Computed properties of AlSiS3 (C2/m)

AlSiS3 was built from InSiS3 (C2/m) by replacing In by Al.

How was it computed?
We optimised the atoms and lattice with plane-wave rVV10 in our DFT code, keeping the symmetry. For comparison we relaxed it with the hybrid HSE06+D3(BJ) (our DFT code) and the machine-learned potential PET-MAD-S 1.6+D3(BJ).

Computing times, on virtual CPUs of a shared AMD EPYC server
Method | k-points | One run
rVV10 (our DFT code) | 8×8×3 | 32 s on 1 CPU
r2SCAN+D3(BJ) (VASP) | 8×8×3 | not given
LMBJ (VASP) | 8×8×3 | not given
HSE06+D3(BJ) (our DFT code) | 5×5×2 | 63 s on 1 CPU
PET-MAD-S 1.6+D3(BJ) | n/a | under 1 s on 1 CPU
One run is the wall time to compute the 10-atom cell from scratch, at fixed geometry with those k-points, plus any analysis of its bands, orbitals and charges, which differs between methods. Semilocal runs correct the energies, forces and stresses of HSE06+D3(BJ) (our DFT code) for a coarse k-mesh, and a single run's time leaves them out.

The cell's proportions changed by 43% as it relaxed. The formation energy's elemental references include the S8 molecule. HSE06+D3(BJ) (our DFT code): In tests on layered crystals, this functional made a layer's own lattice about 1% too small, and put the layers about 3% too close. The HSE06+D3(BJ) k-mesh is coarse, which can put its gap about 0.05 eV off. The geometry comes from the rVV10 functional, which tends to make lattice constants too large, by up to about 3%.

Where are the atoms?
The crystal is monoclinic (C2/m). Its primitive cell in fractional coordinates:
a, b, c = 6.837, 6.837, 9.307 Å; α, β, γ = 83.09°, 83.09°, 29.14°
Si 0.4109 0.4109 0.2909
Si 0.5891 0.5891 0.7091
S 0.1342 0.1342 0.5722
S 0.8658 0.8658 0.4278
S 0.3218 0.3218 0.1087
S 0.6782 0.6782 0.8913
S 0.4249 0.4249 0.7666
S 0.5751 0.5751 0.2334
Al 0.0857 0.0857 0.0454
Al 0.9143 0.9143 0.9546

What does the calculation predict?
Band gap (eV): rVV10 gives 1.30, HSE06+D3(BJ) gives 1.98
Formation energy (eV/atom): rVV10 gives −0.806, HSE06+D3(BJ) gives −0.909, PET-MAD-S 1.6+D3(BJ) gives −0.907
Volume per atom (Å³): rVV10 gives 21.02, HSE06+D3(BJ) gives 19.32, PET-MAD-S 1.6+D3(BJ) gives 19.64
Bulk modulus (GPa): rVV10 gives 28, HSE06+D3(BJ) gives 32, PET-MAD-S 1.6+D3(BJ) gives 34

In rVV10 the gap is indirect; the valence edge is mainly S p and Al p.

What is known of its stability?
At 0 K, rVV10 finds no imaginary vibration at the zone centre.